Crystal record: Ir3Zn (P-6m2)

This crystal was modelled from Co3Zn (P-6m2) by replacing Co by Ir.

The geometry is from r2SCAN (our DFT code, 500 eV cutoff) under symmetry constraints. Values from the hybrid HSE06 (our DFT code), PBEsol (our DFT code) and the machine-learned potential MACE-MPA-0 follow a separate relaxation.

Computing times, on virtual CPUs of a shared Intel Xeon server
Method | k-points | One run
r2SCAN (our DFT code) | 18×18×5 | 2.6 min on 1 CPU
PBEsol (our DFT code) | 18×18×5 | 2.4 min on 1 CPU
MVS (VASP) | 18×18×5 | not given
r2SCAN+rVV10 (our DFT code) | 18×18×5 | 5.4 min on 1 CPU
HSE06 (our DFT code) | 15×15×4 | 2 min on 6 CPUs
HSE12 (our DFT code) | 15×15×4 | 2.2 min on 6 CPUs
RPA@PBEsol (VASP) | n/a | not given
MACE-MPA-0 | n/a | under 1 s on 1 CPU
One run is the wall time to compute the 4-atom cell from scratch, at fixed geometry with those k-points, plus any analysis of its bands, orbitals and charges, which differs between methods. The RPA's time for a cell covers about twenty starts of its program, on the primitive cell and several k-meshes, which count as one run.

The Fermi velocity is from interpolated bands, which at times puts it 10 to 20% too low. HSE06 tends to make a metal's bands too wide and its moments too large, so a GGA is often nearer to measurement. The density of states is a broadened average over interpolated bands, and can be 20% or more from the value at the Fermi level itself.

{"space_group": "P-6m2 (No. 187)", "abc_angstrom": [2.731, 2.731, 8.69], "angles": [90, 90, 120], "sites": [["Ir", "1e", 0.6667, 0.3333, 0], ["Ir", "2g", 0, 0, 0.2544], ["Zn", "1f", 0.6667, 0.3333, 0.5]]}

Formation energy (eV/atom): r2SCAN gives −0.037, HSE06 gives −0.040, PBEsol gives −0.019, MACE-MPA-0 gives −0.034
Volume per atom (Å³): r2SCAN gives 14.04, HSE06 gives 13.92, PBEsol gives 13.89, MACE-MPA-0 gives 14.37
Bulk modulus (GPa): PBEsol gives 301, MACE-MPA-0 gives 293
Density of states at E_F (states/eV per atom): r2SCAN gives 0.89, HSE06 gives 0.69, PBEsol gives 0.92
Shear modulus (GPa): PBEsol gives 138, MACE-MPA-0 gives 110
Debye temperature from elasticity (K): PBEsol gives 371, MACE-MPA-0 gives 334
Highest phonon at Γ (cm⁻¹): r2SCAN gives 238, HSE06 gives 235, PBEsol gives 240, MACE-MPA-0 gives 177
Mean Fermi velocity (10⁵ m/s): r2SCAN gives 4.2, HSE06 gives 5.0, PBEsol gives 4.2

It has no band gap in r2SCAN, and the states at the Fermi level are mainly Ir d. It has none in HSE06 or HSE12 either.

At 0 K, r2SCAN finds no imaginary vibration at the zone centre. The RPA's numerical error is about 5 meV per atom in a crystal with a clear gap and 15 in one without (40 in a magnetic metal), or at times three times that, so it doesn't resolve smaller differences. In RPA@PBEsol (VASP), at the r2SCAN geometry and so with some strain energy, this crystal's formation energy from the elements is −0.036 eV/atom.